Relaxed structures from a DFT study of interstitial Pt in ZrO2 (Pca21)

They can include metastable forms and reference structures, such as a clean host or a free molecule. Learned potentials proposed many of the starting structures, and made any amorphous part.

A periodic cell (O128PtZr64, charge -4), relaxed in r2SCAN:
193
Lattice="0 10.1442 10.1948 0 10.1442 -10.1948 -10.5722 10.1442 0" pbc="T T T"
O -1.343 10.315 -9.017
O -9.302 19.756 -8.959
O -3.921 15.038 -8.942
O -6.526 15.42 -8.936
O -2.063 13.169 -8.301
O -7.222 18.082 -8.331
Pt -10.475 22.237 -7.859
Zr -2.788 11.341 -7.659
Zr -5.456 14.043 -7.688
Zr -0.207 9.004 -7.637
Zr -8.118 16.423 -7.637
O -4.069 15.033 -6.386
O -6.705 15.384 -6.386
O -1.517 10.207 -6.331
O -9.248 19.882 -6.305
O -5.976 13.026 -5.881
O -3.393 17.442 -5.858
O -0.718 7.911 -5.76
O -3.316 12.324 -5.787
O -5.99 18.067 -5.797
O -0.674 13.172 -5.651
O -8.582 17.309 -5.742
O -8.515 22.379 -5.622
Zr -10.375 21.448 -5.18
Zr -2.51 8.918 -5.069
Zr -5.127 11.355 -5.116
Zr -7.779 14.023 -5.132
Zr -2.461 14.036 -5.086
Zr -10.397 16.38 -5.074
Zr -5.127 16.364 -5.092
Zr -7.753 19.078 -5.091
O -6.499 10.31 -3.885
O -1.188 5.231 -3.816
O -3.875 9.962 -3.821
O -1.233 10.351 -3.831
O -9.092 15.006 -3.792
O -3.862 15.045 -3.816
O -6.499 15.391 -3.822
O -1.209 15.439 -3.799
O -9.162 20.093 -3.813
O -3.855 20.109 -3.825
O -6.507 20.477 -3.815
O -9.121 25.198 -3.787
O -7.153 12.962 -3.414
O -4.58 12.339 -3.266
O -9.871 17.412 -3.252
O -4.58 17.415 -3.281
O -1.937 18.092 -3.305
O -1.941 7.955 -3.232
O -1.97 13.076 -3.208
O -7.224 18.101 -3.216
O -9.881 22.48 -3.233
O -7.226 23.208 -3.212
Zr -8.134 11.328 -2.675
Zr -2.772 6.219 -2.552
Zr -5.456 8.968 -2.58
Zr -0.158 8.986 -2.593
Zr -2.809 11.34 -2.573
Zr -0.157 14.046 -2.563
Zr -5.455 19.104 -2.553
Zr -8.119 21.487 -2.591
Zr -0.055 3.754 -2.462
Zr -5.512 14.025 -2.52
Zr -8.09 16.367 -2.51
Zr -2.812 16.408 -2.541
O -6.67 10.37 -1.362
O -9.007 12.737 -1.393
O -1.44 5.243 -1.27
O -4.059 9.94 -1.28
O -1.43 10.358 -1.289
O -4.088 15.004 -1.276
O -9.436 15.169 -1.263
O -6.728 15.39 -1.267
O -1.435 15.414 -1.272
O -9.356 20.12 -1.296
O -4.072 20.102 -1.279
O -6.712 20.502 -1.29
O -9.367 25.197 -1.255
O -0.883 2.793 -0.813
O -6.009 7.953 -0.775
O -0.716 18.093 -0.767
O -3.345 7.256 -0.717
O -0.709 8.011 -0.72
O -3.383 12.327 -0.721
O -6.087 12.991 -0.718
O -0.711 13.045 -0.725
O -3.376 17.382 -0.729
O -8.642 17.462 -0.705
O -5.989 18.111 -0.709
O -8.634 22.48 -0.723
O -3.4 22.485 -0.737
O -5.993 23.193 -0.714
O -8.626 27.57 -0.683
Zr -10.237 11.367 -0.057
Zr -2.492 3.882 -0.012
Zr -5.152 6.264 -0.039
Zr -2.494 8.982 -0.026
Zr -7.755 9.074 0.005
Zr -5.148 11.311 -0.028
Zr -2.492 14.041 -0.034
Zr -5.179 16.356 -0.014
Zr -10.417 16.467 -0.041
Zr -7.761 19.138 -0.034
Zr -2.487 19.121 -0.038
Zr -10.419 21.482 -0.036
Zr -5.131 21.479 -0.02
Zr -7.778 24.19 -0.017
Zr -10.401 26.594 0.027
Zr -7.956 13.707 0.196
O -8.184 11.592 0.458
O -1.318 5.422 1.227
O -1.213 10.348 1.244
O -9.162 20.097 1.231
O -3.821 9.973 1.274
O -6.37 10.191 1.278
O -3.874 15.024 1.263
O -9.158 15.123 1.303
O -6.518 15.394 1.296
O -1.24 15.392 1.252
O -3.9 20.082 1.266
O -6.518 20.486 1.251
O -9.15 25.149 1.278
O -4.591 7.264 1.781
O -1.968 8 1.848
O -4.625 12.33 1.823
O -1.956 13.032 1.778
O -4.606 17.387 1.829
O -7.233 18.133 1.822
O -1.945 18.075 1.782
O -9.878 22.472 1.795
O -4.596 22.458 1.822
O -7.22 23.177 1.789
O -9.886 17.397 1.874
O -9.931 27.445 1.93
O -7.249 13.134 2.139
Zr -2.874 6.287 2.514
Zr -0.177 8.965 2.509
Zr -8.086 11.247 2.537
Zr -2.814 11.354 2.52
Zr -0.168 14.048 2.511
Zr -8.029 16.424 2.545
Zr -2.807 16.398 2.517
Zr -5.429 19.12 2.52
Zr -8.09 21.472 2.488
Zr -0.177 4.344 2.587
Zr -5.416 8.93 2.588
Zr -5.445 14.052 2.573
O -9.336 20.087 3.748
O -4.044 9.964 3.825
O -6.638 10.316 3.842
O -1.442 10.322 3.77
O -4.047 15.035 3.829
O -1.423 15.4 3.804
O -4.098 20.123 3.819
O -6.71 20.487 3.779
O -9.371 25.124 3.836
O -1.468 5.401 3.871
O -9.3 15.103 3.892
O -6.682 15.442 3.854
O -0.747 12.996 4.263
O -3.36 17.398 4.343
O -8.621 22.471 4.273
O -0.684 8.005 4.402
O -3.352 12.339 4.356
O -8.623 17.435 4.385
O -5.977 18.103 4.356
O -5.923 13.093 4.491
Zr -7.742 19.121 5.043
Zr -10.423 21.454 4.967
Zr -2.486 8.973 5.072
Zr -5.121 11.331 5.091
Zr -7.753 14.013 5.109
Zr -2.445 14.036 5.088
Zr -5.118 16.395 5.092
Zr -10.389 16.47 5.161
O -1.22 10.336 6.311
O -9.165 20.086 6.282
O -3.845 15.023 6.368
O -6.487 15.414 6.391
O -9.878 22.482 6.624
O -4.582 12.323 6.938
O -1.919 13.005 6.868
O -4.555 17.41 6.904
O -7.217 18.101 6.89
O -9.854 17.422 6.953
Zr -0.181 8.998 7.61
Zr -2.782 11.348 7.633
Zr -5.442 14.027 7.632
Zr -8.079 16.434 7.68
O -1.427 10.286 8.839
O -9.271 20.098 8.807
O -4.077 15.038 8.908
O -6.712 15.407 8.918

A periodic cell (O128PtZr64, charge -3, atomic moments summing to 0.7 μB), relaxed in r2SCAN:
193
Lattice="0 10.1442 10.1948 0 10.1442 -10.1948 -10.5722 10.1442 0" pbc="T T T"
O -1.308 10.313 -8.996
O -3.921 15.036 -8.936
O -6.526 15.415 -8.931
O -9.281 19.806 -8.94
O -2.072 13.156 -8.29
O -7.225 18.075 -8.341
Pt -10.541 22.179 -7.857
Zr -2.824 11.328 -7.656
Zr -5.458 14.041 -7.681
Zr -0.193 8.958 -7.644
Zr -8.113 16.409 -7.641
O -1.493 10.23 -6.355
O -4.07 15.032 -6.379
O -6.709 15.387 -6.381
O -9.268 19.932 -6.321
O -5.977 13.026 -5.874
O -0.712 7.913 -5.773
O -3.322 12.321 -5.789
O -8.595 17.328 -5.761
O -3.386 17.432 -5.848
O -5.994 18.075 -5.801
O -0.675 13.177 -5.616
O -8.509 22.384 -5.601
Zr -2.495 8.932 -5.079
Zr -5.131 11.351 -5.111
Zr -7.778 14.02 -5.129
Zr -2.474 14.036 -5.077
Zr -10.398 16.375 -5.071
Zr -5.13 16.372 -5.093
Zr -7.762 19.084 -5.098
Zr -10.363 21.469 -5.148
O -6.501 10.309 -3.877
O -1.182 5.227 -3.81
O -3.872 9.959 -3.824
O -1.228 10.351 -3.834
O -9.093 15.005 -3.786
O -3.869 15.04 -3.81
O -6.499 15.395 -3.819
O -1.218 15.44 -3.795
O -9.159 20.094 -3.814
O -3.861 20.103 -3.827
O -6.508 20.477 -3.819
O -9.124 25.191 -3.79
O -7.15 12.964 -3.41
O -4.583 12.334 -3.261
O -9.867 17.411 -3.256
O -4.579 17.412 -3.278
O -1.937 18.097 -3.294
O -1.937 7.954 -3.245
O -1.979 13.075 -3.2
O -7.225 18.101 -3.228
O -9.884 22.472 -3.217
O -7.225 23.209 -3.206
Zr -8.125 11.327 -2.687
Zr -5.456 8.963 -2.576
Zr -0.157 8.981 -2.587
Zr -2.811 11.336 -2.567
Zr -0.163 14.044 -2.562
Zr -5.457 19.102 -2.557
Zr -8.11 21.485 -2.583
Zr -0.048 3.759 -2.46
Zr -2.769 6.222 -2.548
Zr -5.5 14.029 -2.529
Zr -8.091 16.375 -2.509
Zr -2.814 16.408 -2.538
O -8.998 12.747 -1.403
O -1.439 5.239 -1.265
O -4.063 9.939 -1.28
O -6.686 10.369 -1.344
O -1.431 10.351 -1.289
O -4.089 15.011 -1.273
O -9.427 15.165 -1.252
O -6.743 15.363 -1.263
O -1.433 15.413 -1.267
O -9.353 20.113 -1.293
O -4.064 20.094 -1.28
O -6.707 20.494 -1.288
O -9.366 25.189 -1.259
O -6.009 7.955 -0.764
O -0.708 18.097 -0.758
O -0.837 2.82 -0.745
O -3.345 7.253 -0.714
O -0.712 8 -0.722
O -3.384 12.322 -0.713
O -6.072 12.997 -0.705
O -0.712 13.043 -0.719
O -3.369 17.387 -0.722
O -8.644 17.453 -0.698
O -5.993 18.098 -0.718
O -8.629 22.472 -0.715
O -3.382 22.474 -0.73
O -5.986 23.188 -0.711
O -8.627 27.563 -0.682
Zr -10.239 11.359 -0.093
Zr -2.501 3.885 -0.005
Zr -5.149 6.262 -0.032
Zr -7.76 9.044 0.002
Zr -2.494 8.977 -0.022
Zr -5.149 11.303 -0.023
Zr -2.494 14.034 -0.029
Zr -5.174 16.36 -0.009
Zr -10.427 16.455 -0.026
Zr -7.763 19.13 -0.029
Zr -2.477 19.117 -0.034
Zr -10.418 21.477 -0.033
Zr -5.129 21.471 -0.023
Zr -7.775 24.182 -0.014
Zr -10.408 26.571 0.015
Zr -7.906 13.768 0.143
O -8.216 11.705 0.488
O -1.311 5.389 1.244
O -1.218 10.342 1.246
O -9.163 20.091 1.235
O -3.836 9.969 1.273
O -6.407 10.206 1.277
O -3.876 15.019 1.268
O -9.177 15.08 1.303
O -6.525 15.39 1.284
O -1.24 15.389 1.258
O -3.893 20.077 1.266
O -6.514 20.477 1.252
O -9.152 25.146 1.276
O -4.591 7.263 1.79
O -1.964 7.989 1.843
O -4.643 12.323 1.837
O -1.962 13.029 1.787
O -4.605 17.381 1.83
O -7.234 18.12 1.828
O -1.945 18.072 1.787
O -9.881 22.465 1.802
O -4.605 22.453 1.823
O -7.223 23.175 1.796
O -9.884 17.386 1.874
O -9.928 27.446 1.914
O -7.285 13.181 2.174
Zr -2.868 6.282 2.518
Zr -0.175 8.959 2.511
Zr -8.076 11.291 2.545
Zr -2.819 11.348 2.525
Zr -0.169 14.039 2.518
Zr -8.043 16.407 2.541
Zr -2.809 16.39 2.526
Zr -5.436 19.109 2.525
Zr -8.089 21.468 2.493
Zr -0.187 4.277 2.615
Zr -5.428 8.935 2.578
Zr -5.446 14.054 2.582
O -4.051 9.96 3.823
O -6.652 10.319 3.833
O -1.443 10.316 3.769
O -4.045 15.034 3.835
O -1.424 15.396 3.813
O -9.336 20.08 3.753
O -4.094 20.122 3.818
O -6.709 20.483 3.784
O -9.369 25.128 3.838
O -1.457 5.388 3.87
O -9.305 15.095 3.887
O -6.675 15.454 3.854
O -0.745 12.995 4.275
O -3.356 17.406 4.348
O -8.621 22.467 4.28
O -0.686 8 4.405
O -3.346 12.332 4.369
O -8.622 17.424 4.386
O -5.973 18.109 4.366
O -5.917 13.093 4.494
Zr -7.745 19.11 5.045
Zr -10.425 21.448 4.97
Zr -2.489 8.97 5.071
Zr -5.121 11.328 5.092
Zr -7.743 14.024 5.11
Zr -2.443 14.031 5.102
Zr -5.112 16.401 5.097
Zr -10.391 16.464 5.161
O -1.226 10.333 6.313
O -9.166 20.077 6.29
O -3.841 15.024 6.374
O -6.486 15.413 6.392
O -9.882 22.473 6.633
O -4.578 12.32 6.941
O -1.912 13.007 6.904
O -4.558 17.407 6.916
O -7.219 18.098 6.898
O -9.857 17.414 6.958
Zr -0.182 8.989 7.606
Zr -2.788 11.336 7.63
Zr -5.439 14.026 7.636
Zr -8.077 16.423 7.674
O -9.271 20.104 8.818
O -1.408 10.301 8.85
O -4.076 15.035 8.915
O -6.71 15.406 8.922

A periodic cell (O128PtZr64, charge -1, atomic moments summing to 0.9 μB), relaxed in r2SCAN:
193
Lattice="0 10.1442 10.1948 0 10.1442 -10.1948 -10.5722 10.1442 0" pbc="T T T"
O -1.252 10.351 -8.914
O -3.872 15.025 -8.925
O -6.502 15.4 -8.941
O -9.238 19.953 -8.843
O -1.98 13.069 -8.326
O -7.224 18.057 -8.341
Zr -2.811 11.326 -7.654
Zr -5.446 14.034 -7.672
Zr -8.1 16.386 -7.658
Zr -0.18 8.944 -7.638
O -4.069 15.035 -6.383
O -6.705 15.405 -6.396
O -1.455 10.321 -6.346
O -9.419 20.106 -6.277
O -0.721 7.939 -5.795
O -3.342 12.333 -5.823
O -5.98 13.034 -5.842
O -0.701 13.05 -5.781
O -8.632 17.399 -5.791
O -3.36 17.42 -5.844
O -6.006 18.111 -5.795
O -8.69 22.386 -5.408
Zr -2.499 8.935 -5.098
Zr -5.121 11.328 -5.127
Zr -7.765 14.029 -5.132
Zr -2.485 14.033 -5.109
Zr -10.418 16.38 -5.111
Zr -5.123 16.402 -5.117
Zr -7.779 19.12 -5.093
Zr -10.503 21.478 -4.995
O -6.508 10.336 -3.871
O -6.52 15.425 -3.869
O -1.193 5.227 -3.811
O -3.877 9.947 -3.831
O -1.268 10.299 -3.784
O -9.139 15.017 -3.838
O -3.855 15.051 -3.846
O -1.229 15.408 -3.821
O -9.175 20.067 -3.775
O -3.845 20.09 -3.81
O -6.506 20.485 -3.82
O -9.149 25.148 -3.836
O -1.932 7.934 -3.265
O -4.551 12.334 -3.304
O -7.192 13.022 -3.338
O -1.936 13.023 -3.28
O -9.873 17.409 -3.283
O -4.576 17.414 -3.277
O -7.219 18.139 -3.268
O -1.919 18.113 -3.262
O -7.252 23.202 -3.182
O -9.965 22.398 -3.09
Zr -5.463 8.957 -2.572
Zr -8.086 11.318 -2.639
Zr -2.808 11.318 -2.565
Zr -5.424 14.041 -2.612
Zr -2.794 16.407 -2.566
Zr -8.109 16.452 -2.635
Zr -8.105 21.479 -2.554
Zr -0.141 3.836 -2.534
Zr -2.795 6.237 -2.543
Zr -0.157 8.961 -2.541
Zr -0.156 14.045 -2.539
Zr -5.436 19.116 -2.542
O -6.693 10.293 -1.368
O -6.649 15.533 -1.367
O -1.427 5.243 -1.262
O -4.041 9.932 -1.284
O -1.411 10.345 -1.265
O -4.024 15.045 -1.306
O -9.393 15.148 -1.339
O -1.399 15.429 -1.28
O -4.043 20.087 -1.269
O -6.704 20.482 -1.28
O -9.335 25.171 -1.279
O -9.344 20.078 -1.249
O -8.801 12.587 -1.036
O -6.008 7.91 -0.775
O -5.897 13.124 -0.837
O -0.718 2.871 -0.672
O -3.331 7.244 -0.709
O -0.698 7.97 -0.722
O -3.297 12.338 -0.73
O -0.687 13.068 -0.676
O -8.616 17.4 -0.72
O -3.337 17.403 -0.723
O -5.959 18.128 -0.697
O -0.69 18.11 -0.713
O -8.608 22.448 -0.675
O -3.323 22.444 -0.682
O -5.964 23.18 -0.701
O -8.638 27.552 -0.721
Zr -7.819 14.314 -0.175
Zr -2.491 3.878 -0.001
Zr -5.127 6.244 -0.039
Zr -7.757 8.959 0.029
Zr -2.472 8.965 -0.004
Zr -5.011 11.346 -0.007
Zr -2.469 14.067 -0.014
Zr -10.443 16.432 -0.003
Zr -5.091 16.398 -0.016
Zr -7.754 19.101 -0.006
Zr -2.473 19.11 -0.002
Zr -10.402 21.478 -0.014
Zr -5.119 21.467 -0.011
Zr -7.75 24.169 -0.02
Zr -10.39 26.548 -0.001
Zr -10.381 11.312 0.063
Pt -7.492 11.912 0.54
O -6.301 10.083 1.164
O -9.177 15.016 1.235
O -6.534 15.313 1.241
O -1.237 5.279 1.277
O -3.76 10.005 1.284
O -1.174 10.326 1.282
O -3.865 15.038 1.253
O -1.224 15.403 1.266
O -9.13 20.089 1.279
O -3.866 20.084 1.276
O -6.498 20.465 1.266
O -9.146 25.148 1.26
O -4.563 7.264 1.798
O -1.92 7.948 1.819
O -1.956 13.039 1.824
O -9.855 17.393 1.819
O -4.584 17.386 1.822
O -7.212 18.068 1.837
O -1.945 18.099 1.82
O -9.874 22.464 1.837
O -4.59 22.461 1.83
O -7.22 23.176 1.824
O -4.626 12.331 1.895
O -9.905 27.481 1.875
O -9.987 12.295 1.96
Zr -2.808 6.252 2.527
Zr -0.142 8.95 2.535
Zr -0.16 14.028 2.526
Zr -2.805 16.38 2.526
Zr -5.442 19.1 2.535
Zr -8.083 21.471 2.523
Zr -0.196 3.92 2.557
Zr -5.402 8.923 2.582
Zr -2.766 11.338 2.571
Zr -8.088 16.365 2.551
Zr -5.484 14.021 2.651
Zr -8.243 11.435 2.87
O -7.43 13.355 2.946
O -1.435 5.267 3.826
O -4.042 9.953 3.837
O -1.407 10.312 3.822
O -6.697 10.371 3.823
O -4.035 15.014 3.814
O -9.37 15.056 3.816
O -1.419 15.4 3.823
O -6.619 15.577 3.849
O -9.341 20.088 3.812
O -4.067 20.104 3.814
O -6.705 20.484 3.793
O -9.358 25.157 3.815
O -0.707 13.015 4.343
O -8.625 22.464 4.349
O -0.703 7.947 4.374
O -3.291 12.296 4.421
O -8.638 17.407 4.361
O -3.347 17.394 4.353
O -5.948 18.158 4.408
O -5.775 13.164 4.719
Zr -7.699 14.028 5.039
Zr -2.463 8.954 5.093
Zr -5.08 11.324 5.148
Zr -2.464 14.029 5.099
Zr -10.403 16.394 5.106
Zr -5.105 16.414 5.103
Zr -7.748 19.095 5.061
Zr -10.405 21.463 5.054
O -1.202 10.33 6.373
O -3.846 15.019 6.369
O -6.516 15.415 6.372
O -9.144 20.079 6.36
O -9.869 22.481 6.815
O -9.86 17.398 6.933
O -4.564 17.389 6.939
O -7.219 18.087 6.887
O -4.557 12.272 7.032
O -1.923 13.022 6.952
Zr -5.457 14.013 7.608
Zr -8.08 16.384 7.626
Zr -0.14 8.969 7.654
Zr -2.775 11.314 7.666
O -1.389 10.328 8.941
O -4.067 15.008 8.91
O -6.701 15.392 8.906
O -9.325 20.163 8.936

A periodic cell (O128PtZr64, charge +1, atomic moments summing to 0.9 μB), relaxed in r2SCAN:
193
Lattice="0 10.1442 10.1948 0 10.1442 -10.1948 -10.5722 10.1442 0" pbc="T T T"
O -1.253 10.342 -8.902
O -3.861 15.041 -8.912
O -6.5 15.411 -8.917
O -9.235 19.949 -8.8
O -1.953 13.043 -8.353
O -7.21 18.073 -8.351
Zr -0.2 8.923 -7.623
Zr -2.813 11.333 -7.633
Zr -5.445 14.04 -7.649
Zr -8.098 16.376 -7.635
O -4.064 15.037 -6.366
O -6.706 15.403 -6.363
O -1.453 10.32 -6.343
O -9.42 20.11 -6.276
O -0.726 7.933 -5.792
O -3.354 12.334 -5.806
O -5.987 13.033 -5.823
O -0.723 13.035 -5.821
O -8.636 17.405 -5.807
O -3.356 17.421 -5.828
O -5.993 18.1 -5.802
O -8.691 22.495 -5.735
Zr -2.497 8.943 -5.089
Zr -5.125 11.334 -5.099
Zr -7.758 14.03 -5.094
Zr -2.484 14.037 -5.1
Zr -10.409 16.385 -5.097
Zr -5.122 16.394 -5.093
Zr -7.777 19.096 -5.061
Zr -10.469 21.497 -5.032
O -1.2 5.253 -3.801
O -3.872 9.949 -3.818
O -6.513 10.326 -3.839
O -1.233 10.317 -3.798
O -9.142 15.024 -3.806
O -3.858 15.035 -3.823
O -6.508 15.413 -3.82
O -1.222 15.407 -3.813
O -9.147 20.113 -3.782
O -3.855 20.109 -3.807
O -6.496 20.486 -3.811
O -9.144 25.172 -3.816
O -4.555 12.329 -3.258
O -7.186 13.012 -3.285
O -1.91 13.017 -3.289
O -9.854 17.426 -3.284
O -4.571 17.413 -3.268
O -7.21 18.124 -3.255
O -1.927 18.115 -3.258
O -7.221 23.183 -3.27
O -1.931 7.956 -3.25
O -9.881 22.47 -3.215
Zr -8.121 11.315 -2.661
Zr -5.45 8.945 -2.554
Zr -2.776 11.313 -2.582
Zr -5.419 14.037 -2.557
Zr -8.103 16.436 -2.579
Zr -2.797 16.406 -2.562
Zr -0.15 3.882 -2.53
Zr -2.794 6.255 -2.54
Zr -0.144 8.972 -2.538
Zr -0.15 14.048 -2.536
Zr -5.431 19.122 -2.541
Zr -8.08 21.484 -2.537
O -1.42 5.258 -1.256
O -4.022 9.94 -1.274
O -6.738 10.287 -1.336
O -1.399 10.351 -1.262
O -9.359 15.117 -1.273
O -4.022 15.06 -1.284
O -1.401 15.436 -1.267
O -6.678 15.501 -1.297
O -9.341 20.109 -1.252
O -4.061 20.115 -1.264
O -6.699 20.493 -1.267
O -9.339 25.185 -1.266
O -8.745 12.602 -0.916
O -3.252 12.355 -0.756
O -0.724 2.867 -0.708
O -3.341 7.261 -0.714
O -6.008 7.935 -0.735
O -0.69 7.972 -0.723
O -0.674 13.072 -0.698
O -5.855 13.161 -0.706
O -8.622 17.423 -0.709
O -3.333 17.423 -0.731
O -5.965 18.138 -0.694
O -0.695 18.122 -0.695
O -8.618 22.479 -0.704
O -3.353 22.488 -0.719
O -5.987 23.183 -0.722
O -8.659 27.559 -0.739
Zr -2.487 3.891 0.007
Zr -5.118 6.252 -0.007
Zr -2.448 8.957 0.001
Zr -10.46 11.311 0.044
Zr -4.879 11.37 0.004
Zr -2.451 14.084 0.001
Zr -7.761 14.287 -0.026
Zr -10.426 16.434 0.016
Zr -5.081 16.437 -0.012
Zr -7.758 19.123 0.003
Zr -2.491 19.119 0.006
Zr -10.398 21.489 0.006
Zr -5.123 21.483 0.002
Zr -7.759 24.184 -0.002
Zr -10.413 26.545 0.008
Zr -7.784 8.878 0.052
Pt -7.465 11.639 0.275
O -6.347 10.251 1.248
O -1.217 5.265 1.29
O -3.76 9.995 1.296
O -1.174 10.336 1.296
O -3.86 15.042 1.281
O -9.15 15.065 1.282
O -1.224 15.411 1.282
O -6.501 15.452 1.276
O -9.13 20.113 1.285
O -3.867 20.108 1.286
O -6.498 20.493 1.281
O -9.147 25.16 1.278
O -4.561 7.281 1.816
O -1.909 7.945 1.818
O -4.539 12.358 1.827
O -1.923 13.036 1.815
O -9.854 17.419 1.838
O -4.567 17.414 1.826
O -7.223 18.123 1.85
O -1.943 18.094 1.828
O -9.855 22.479 1.847
O -4.578 22.484 1.832
O -7.216 23.183 1.831
O -9.929 12.309 1.866
O -9.884 27.492 1.865
O -7.287 13.089 1.966
Zr -2.799 6.261 2.547
Zr -0.156 14.032 2.544
Zr -5.442 19.119 2.539
Zr -8.078 21.48 2.547
Zr -0.177 3.904 2.561
Zr -5.413 8.932 2.598
Zr -0.145 8.968 2.553
Zr -2.752 11.35 2.586
Zr -5.442 14.047 2.552
Zr -8.089 16.436 2.576
Zr -2.806 16.396 2.558
Zr -8.241 11.293 2.738
O -1.425 5.266 3.833
O -4.071 9.973 3.84
O -6.743 10.316 3.837
O -1.418 10.319 3.845
O -9.353 15.032 3.832
O -4.069 15.023 3.832
O -6.695 15.421 3.828
O -1.421 15.399 3.837
O -9.342 20.098 3.827
O -4.078 20.105 3.835
O -6.7 20.48 3.821
O -9.347 25.157 3.837
O -0.706 7.954 4.385
O -3.344 12.338 4.398
O -5.994 13.03 4.383
O -0.721 13.009 4.351
O -8.638 17.401 4.39
O -3.358 17.398 4.376
O -5.99 18.097 4.368
O -8.624 22.464 4.394
Zr -2.476 8.957 5.115
Zr -5.125 11.338 5.109
Zr -2.473 14.037 5.11
Zr -7.75 14.06 5.099
Zr -10.416 16.405 5.107
Zr -5.119 16.403 5.099
Zr -7.748 19.101 5.075
Zr -10.417 21.467 5.076
O -1.211 10.342 6.391
O -3.854 15.034 6.381
O -6.504 15.404 6.374
O -9.156 20.077 6.362
O -4.571 12.339 6.929
O -1.921 13.038 6.936
O -9.866 17.407 6.938
O -4.572 17.404 6.926
O -7.21 18.09 6.902
O -9.864 22.487 6.87
Zr -5.443 14.036 7.649
Zr -8.087 16.398 7.634
Zr -0.16 8.966 7.663
Zr -2.798 11.338 7.651
O -1.436 10.338 8.945
O -4.065 15.032 8.928
O -6.707 15.412 8.921
O -9.375 20.179 8.937
